Relaxed structures: FeNiB2

One point defect at a time was put into FeNiB2: B vacancy (site 2 of 2); Fe vacancy. The perfect cell has 32 atoms. Its lattice was held, and the atoms relaxed.

A neutral B vacancy (site 2 of 2) in FeNiB2 (P21/m), 32-atom cell, spin-polarized, relaxed in PBEsol (VASP):
31
Lattice="-3.8502 0 5.1459 3.998 0 5.2532 -3.9241 6.0329 -0.0537" pbc="T T T"
Fe -0.486 0.754 1.704
B -2.418 3.799 2.412
B -1.471 2.272 2.734
B -5.395 5.269 2.681
B -1.44 5.297 2.731
Fe 0.554 2.217 3.521
Fe -3.386 2.281 3.477
Fe -3.37 5.324 3.467
Ni 2.509 0.754 4.225
Ni -5.349 3.777 4.202
Ni -1.44 0.754 4.269
Ni -1.425 3.764 4.255
B -3.396 0.754 4.992
B 0.54 0.754 5.007
B -3.395 3.781 4.959
B 0.529 3.76 5.013
B -4.29 2.263 5.325
B -4.306 5.293 5.334
B -0.382 2.248 5.388
B -0.366 5.278 5.379
Ni -2.342 2.258 6.109
Ni 1.586 2.268 6.115
Ni -6.266 5.283 6.056
Ni -2.339 5.274 6.061
Fe -4.313 3.757 6.822
Fe -0.374 0.754 6.908
Fe -0.389 3.784 6.876
B -2.344 3.742 7.612
B 1.564 0.754 7.668
B -1.366 2.244 7.931
Fe -3.312 5.261 8.676

A neutral Fe vacancy in FeNiB2 (P21/m), 32-atom cell, relaxed in PBEsol (VASP):
31
Lattice="-3.8502 0 5.1459 3.998 0 5.2532 -3.9241 6.0329 -0.0537" pbc="T T T"
Fe -0.458 0.754 1.686
B -2.425 3.756 2.395
B -1.436 2.271 2.718
B -5.36 5.27 2.664
B -1.421 5.288 2.72
Fe -3.392 2.228 3.454
Fe 0.549 2.307 3.525
Fe -3.375 5.234 3.471
Ni -5.355 3.764 4.201
Ni -1.388 0.754 4.299
Ni 2.482 0.754 4.28
Ni -1.431 3.777 4.255
B -3.398 0.754 4.957
B 0.519 0.754 5.02
B -3.399 3.763 4.97
B 0.525 3.778 5.023
B -4.303 2.253 5.329
B -4.303 5.278 5.332
B -0.379 2.263 5.386
B -0.379 5.288 5.382
Ni -2.329 2.23 6.112
Ni 1.538 2.207 6.149
Ni -6.253 5.311 6.059
Ni -2.386 5.334 6.095
Fe -4.327 3.787 6.806
Fe -0.403 3.754 6.86
B -2.367 0.754 7.638
B -2.351 3.785 7.595
B 1.643 0.754 7.7
B -1.347 2.253 7.92
Fe -3.319 5.313 8.654
